Computed properties of CrNi5 (P4/mmm)

The starting structure is a calculated one from the Alexandria database (agm003197061).

VASP relaxed the cell in PBEsol, with PBE PAW potentials (Cr_pv, Ni), a 500 eV cutoff, Gaussian smearing of 0.1 eV. That geometry also served for mBEEF (VASP). A copy was also relaxed with the machine-learned potential MACE-MPA-0 and r2SCAN (VASP).

Computing times, on virtual CPUs of a shared Intel Xeon server
Method | k-points | One run
PBEsol (VASP) | 16×16×4 | not given
r2SCAN (VASP) | 16×16×4 | not given
mBEEF (VASP) | 16×16×4 | not given
MACE-MPA-0 | n/a | under 1 s on 1 CPU
PBEsol+DMFT (w2dynamics) | 20×20×4 | 9.9 min on 16 CPUs
One run is the wall time to compute the 6-atom cell from scratch, at fixed geometry with those k-points, plus any analysis of its bands, orbitals and charges, which differs between methods. DMFT's k-points and times are for primitive cells, which can have fewer atoms, and one run covers its bands and all the iterations of its loop.

mBEEF is a meta-GGA that was fitted to molecules, solids and adsorption together. The density of states is a broadened average over interpolated bands, and can be 20% or more from the value at the Fermi level itself. Bulk CrNi5 was computed with parallel spins. At its relaxed geometry under PBEsol, the lower of two antiparallel starts ends within 15 meV per magnetic atom, so the true order is left open.

The crystal is tetragonal (P4/mmm). Its primitive cell in extended XYZ format, in Å:
6
Lattice="2.4389 0 0 0 2.4389 0 0 0 10.5411" pbc="T T T"
Cr 0 0 0
Ni 1.219 1.219 5.271
Ni 0 0 3.544
Ni 0 0 6.997
Ni 1.219 1.219 1.764
Ni 1.219 1.219 8.777

At 0 K, MACE-MPA-0 finds no imaginary vibration at the zone centre.

Property | Method and value
Formation energy (eV/atom) | PBEsol gives 0.007, MACE-MPA-0 gives 0.018
Spin moment per atom (μB) | PBEsol gives 0.32, r2SCAN gives 0.56, mBEEF gives 0.58
Volume per atom (Å³) | PBEsol gives 10.45, MACE-MPA-0 gives 10.97
Bulk modulus (GPa) | MACE-MPA-0 gives 212
Density of states at E_F (states/eV per atom) | PBEsol gives 1.56, r2SCAN gives 1.17, mBEEF gives 1.03

It has no band gap in PBEsol, and the states at the Fermi level are mainly Ni d. RPA@PBEsol in the program VASP has no result, as its orbitals don't settle in one state in all of its runs. Dynamical mean-field theory (PBEsol+DMFT in w2dynamics; U = 4.5 eV and J = 0.7 eV on Cr d; U = 8.5 eV and J = 0.93 eV on Ni d) describes the paramagnet at 600 K. Such results depend on U and J. The paramagnet is a Fermi liquid. It has a mass enhancement of 1.9 and no large unscreened d moment.